Tetragonal TiCo7Al6 from first principles

The starting structure is that of CoAl (Pm-3m), with 1/7 of the Al replaced by Ti in one ordered arrangement.

We optimised the atoms and lattice with plane-wave PBE in Quantum ESPRESSO, keeping the symmetry. For comparison we relaxed it with the machine-learned potential PET-OMat-S.

Computing times, on virtual CPUs of a shared server
Method | k-points | One run
PBE (Quantum ESPRESSO) | 11×11×2 | 7.4 min on 16 CPUs
PET-OMat-S | n/a | under 1 s on 1 CPU
One run is the wall time to compute the 14-atom cell from scratch, at fixed geometry with those k-points, plus any analysis of its bands, orbitals and charges, which differs between methods.

The density of states is a broadened average over interpolated bands, and can be 20% or more from the value at the Fermi level itself. The spins were started parallel, and another order may lie lower.

data_TiCo7Al6
_symmetry_space_group_name_H-M 'P4/mmm'
_symmetry_Int_Tables_number 123
_cell_length_a 2.887
_cell_length_b 2.887
_cell_length_c 19.893
_cell_angle_alpha 90
_cell_angle_beta 90
_cell_angle_gamma 90
loop_
_atom_site_label
_atom_site_fract_x
_atom_site_fract_y
_atom_site_fract_z
Al1 0 0 0.2129
Al2 0 0 0.0709
Al3 0 0 0.3542
Ti1 0 0 0.5
Co1 0.5 0.5 0.142
Co2 0.5 0.5 0
Co3 0.5 0.5 0.2839
Co4 0.5 0.5 0.4281

At 0 K, PET-OMat-S finds no imaginary vibration in a supercell of 56 atoms.

Formation energy (eV/atom): PBE gives −0.541, PET-OMat-S gives −0.584
Bulk modulus (GPa): PET-OMat-S gives 173
Density of states within 0.4 eV of E_F (states/eV per atom): PBE gives 0.54